Relaxed structures: GaAlAsSb

Biaxial strain was applied to GaAlAsSb in the (0001) plane. Positive strain is tensile. Indices refer to the conventional cell of the ordered crystal (P3m1). The atoms and the rest of the lattice relaxed, so that the only stress is the imposed one.

GaAlAsSb (P3m1), -2% biaxial strain in the (0001) plane, relaxed in PBEsol (GPAW):
{"group": "P3m1", "cell": {"a": 4.077, "c": 6.93}, "sites": [["Al", "1a", 0, 0, 0.4864], ["As", "1c", "2/3", "1/3", 0.3745], ["Ga", "1c", "2/3", "1/3", 0.0183], ["Sb", "1a", 0, 0, 0.8707]]}

GaAlAsSb (P3m1), -1% biaxial strain in the (0001) plane, relaxed in PBEsol (GPAW):
{"group": "P3m1", "cell": {"a": 4.119, "c": 6.897}, "sites": [["Al", "1a", 0, 0, 0.4853], ["As", "1c", "2/3", "1/3", 0.3756], ["Ga", "1c", "2/3", "1/3", 0.017], ["Sb", "1a", 0, 0, 0.8719]]}

GaAlAsSb (P3m1), +1% biaxial strain in the (0001) plane, relaxed in PBEsol (GPAW):
{"group": "P3m1", "cell": {"a": 4.202, "c": 6.835}, "sites": [["Al", "1a", 0, 0, 0.4834], ["As", "1c", "2/3", "1/3", 0.3777], ["Ga", "1c", "2/3", "1/3", 0.0145], ["Sb", "1a", 0, 0, 0.8743]]}

GaAlAsSb (P3m1), +2% biaxial strain in the (0001) plane, relaxed in PBEsol (GPAW):
{"group": "P3m1", "cell": {"a": 4.243, "c": 6.806}, "sites": [["Al", "1a", 0, 0, 0.4825], ["As", "1c", "2/3", "1/3", 0.3786], ["Ga", "1c", "2/3", "1/3", 0.0133], ["Sb", "1a", 0, 0, 0.8754]]}

GaAlAsSb (P3m1), +2% biaxial strain in the (0001) plane, other dimensions held, relaxed in PBEsol (GPAW):
{"group": "P3m1", "cell": {"a": 4.243, "c": 6.865}, "sites": [["Al", "1a", 0, 0, 0.4833], ["As", "1c", "2/3", "1/3", 0.3776], ["Ga", "1c", "2/3", "1/3", 0.0138], ["Sb", "1a", 0, 0, 0.875]]}
